Trigonal LiScTe2 from first principles

LiScTe2 was derived from LiYTe2 (P3m1) by replacing Y by Sc.

How was it computed?
We optimised the atoms and lattice with plane-wave PBEsol in VASP, keeping the symmetry. For comparison we relaxed it with the hybrid HSE06 (VASP), the machine-learned potential PET-OMat-S and r2SCAN (VASP).

Computing times, on virtual CPUs of a shared Intel Xeon server
Method | k-points | One run
PBEsol (VASP) | 8×8×4 | 24 s on 1 CPU
r2SCAN (VASP) | 8×8×4 | 93 s on 1 CPU
TM (VASP) | 8×8×4 | 73 s on 1 CPU
DD-r2SCANH (VASP) | 4×4×2 | 3.4 min on 1 CPU
HSE06 (VASP) | 4×4×2 | 2.2 min on 2 CPUs
RPA@r2SCAN (VASP) | n/a | 20 min on 16 CPUs
PET-OMat-S | n/a | under 1 s on 1 CPU
One run is the wall time to compute the 4-atom cell from scratch, at fixed geometry with those k-points, plus any analysis of its bands, orbitals and charges, which differs between methods. One run of DD-r2SCANH (VASP) leaves out the run for its permittivity. Semilocal runs correct the energies, forces and stresses of HSE06 (VASP) for a coarse k-mesh, and a single run's time leaves them out. The RPA's time for a cell covers about twenty starts of its program, on the primitive cell and several k-meshes, which count as one run.

Spin-orbit coupling is left out of the properties listed below, though the crystal holds Te. The HSE06 k-mesh is coarse, which can put its gap about 0.05 eV off.

Where are the atoms?
{"space_group": "P3m1 (No. 156)", "abc_angstrom": [4.146, 4.146, 7.392], "angles": [90, 90, 120], "sites": [["Li", "1a", 0, 0, 0.9938], ["Sc", "1b", 0.3333, 0.6667, 0.4131], ["Te", "1a", 0, 0, 0.6273], ["Te", "1c", 0.6667, 0.3333, 0.1781]]}

Li has 4 Te at 2.71 to 2.75 Å; Sc has 6 Te at 2.87 to 2.96 Å.

What does the calculation predict?
Property | PBEsol | HSE06 | PET-OMat-S | r2SCAN
Band gap (eV) | 0.59 | 1.54 | n/a | 1.11
Formation energy (eV/atom) | −1.145 | −1.367 | −1.165 | −1.375
Volume per atom (Å³) | 27.51 | 28.32 | 28.77 | 28.59
Bulk modulus (GPa) | 34 | n/a | 32 | n/a
Harmonic-mean electron mass (m_e) | 0.664 | 0.681 | n/a | 0.779
Harmonic-mean hole mass (m_e) | 0.26 | 0.30 | n/a | 0.31
Shear modulus (GPa) | 7 | n/a | 8 | n/a
Highest TO phonon at Γ (cm⁻¹) | 337 | n/a | 320 | n/a

In PBEsol the gap is indirect; the valence edge is mainly Te p; the conduction edge is mainly Sc d.

What is known of its stability?
At 0 K, PBEsol finds a vibration that is very soft or unstable. The RPA's numerical error is about 5 meV per atom in a crystal with a clear gap and 15 in one without, or at times three times that, so it doesn't resolve smaller differences. In RPA@r2SCAN (VASP), at the PBEsol geometry and so with some strain energy, this crystal's formation energy from the elements is −1.334 eV/atom.